Y2Cu3Ga2 (C2/m)

The starting structure is a calculated one from the Alexandria database (agm005557021).

We optimised the atoms and lattice with plane-wave r2SCAN, keeping the symmetry. For comparison we relaxed it with the hybrid HSE06 and PBEsol.

Computing times, on virtual CPUs of a shared AMD EPYC server
Method | k-points | One run
r2SCAN | 10×10×6 | 2.5 min on 1 CPU
PBEsol | 10×10×6 | 98 s on 1 CPU
r2SCAN+SOC | 10×10×6 | 3.1 min on 4 CPUs
HSE06 | 8×8×5 | 2.7 min on 6 CPUs
One run is the wall time to compute the 7-atom cell from scratch, at fixed geometry with those k-points, plus any analysis of its bands, orbitals and charges, which differs between methods.

HSE06 tends to make a metal's bands too wide and its moments too large, so a GGA is often nearer to measurement. The density of states is a broadened average over interpolated bands, and can be 20% or more from the value at the Fermi level itself.

The crystal is monoclinic (C2/m). Its primitive cell in JSON:
{"lattice_angstrom": [[5.13, -2.0704, 0.0178], [5.13, 2.0704, 0.0178], [-2.4923, 0.0, 5.8608]], "species": ["Cu", "Cu", "Cu", "Ga", "Ga", "Y", "Y"], "fractional": [[0.0, 0.0, 0.0], [0.0971, 0.0971, 0.4192], [0.9029, 0.9029, 0.5808], [0.3538, 0.3538, 0.7588], [0.6462, 0.6462, 0.2412], [0.3552, 0.3552, 0.2409], [0.6448, 0.6448, 0.7591]]}

Property | Method and value
Formation energy (eV/atom) | r2SCAN gives −0.455, HSE06 gives −0.463, PBEsol gives −0.441
Volume per atom (Å³) | r2SCAN gives 17.81, HSE06 gives 18.26, PBEsol gives 17.31
Bulk modulus (GPa) | r2SCAN gives 91, PBEsol gives 95
Density of states within 0.4 eV of E_F (states/eV per atom) | r2SCAN gives 0.49, HSE06 gives 0.39, PBEsol gives 0.54
Shear modulus (GPa) | r2SCAN gives 42, PBEsol gives 42
Debye temperature from elasticity (K) | r2SCAN gives 318, PBEsol gives 318

It has no band gap in r2SCAN. It has none in HSE06 either.

At 0 K, PBEsol finds no imaginary vibration at the zone centre.